Relaxed structures: TiWAl

In TiWAl, every Ti atom was replaced by Nb, Hf or Ta. Each began in the structure of TiWAl, and the atoms and the lattice relaxed within its symmetry.

HfWAl (P-6m2), held on the lattice of TiWAl, relaxed in PBEsol (VASP):
{"group": "P-6m2", "cell": {"a": 4.495, "c": 2.664}, "sites": [["Al", "1a", 0, 0, 0], ["Hf", "1d", "1/3", "2/3", 0.5], ["W", "1f", "2/3", "1/3", 0.5]]}
